Hexagonal Zr4ZnCdC2 from first principles

Zr4ZnCdC2 was derived from Zr4GaSnC2 (P-6m2) by replacing Sn by Cd, then replacing Ga by Zn.

How was it computed?
Structure relaxed by r2SCAN in the program VASP. Relaxed separately: PBEsol (VASP) and the machine-learned potential PET-MAD-S 1.6.

Computing times, on virtual CPUs of a shared Intel Xeon server
Method | k-points | One run
r2SCAN (VASP) | 12×12×3 | 3.8 min on 4 CPUs
PBEsol (VASP) | 12×12×3 | 3 min on 1 CPU
r2SCAN-L (VASP) | 12×12×3 | 30 min on 2 CPUs
PET-MAD-S 1.6 | n/a | under 1 s on 1 CPU
One run is the wall time to compute the 8-atom cell from scratch, at fixed geometry with those k-points, plus any analysis of its bands, orbitals and charges, which differs between methods.

The formation energy's elemental references include diamond-cubic C. The density of states is a broadened average over interpolated bands, and can be 20% or more from the value at the Fermi level itself.

Where are the atoms?
The crystal is hexagonal (P-6m2). Its primitive cell in POSCAR format:
Zr4ZnCdC2
1.0
3.3235 0 0
-1.6618 2.8783 0
0 0 14.8373
C Zn Zr Cd
2 1 4 1
Direct
0.6667 0.3333 0.2422
0.6667 0.3333 0.7578
0 0 0
0 0 0.3267
0 0 0.6733
0.3333 0.6667 0.1561
0.3333 0.6667 0.8439
0.3333 0.6667 0.5

What is known of its stability?
At 0 K, PET-MAD-S 1.6 finds no imaginary vibration in a supercell of 32 atoms.

What does the calculation predict?
Formation energy (eV/atom): r2SCAN gives −0.642, PBEsol gives −0.575, PET-MAD-S 1.6 gives −0.652
Volume per atom (Å³): r2SCAN gives 17.74, PBEsol gives 17.22, PET-MAD-S 1.6 gives 17.63
Bulk modulus (GPa): PET-MAD-S 1.6 gives 106
Density of states at E_F (states/eV per atom): r2SCAN gives 0.64, PBEsol gives 0.75

It has no band gap in r2SCAN, and the states at the Fermi level are mainly Zr d.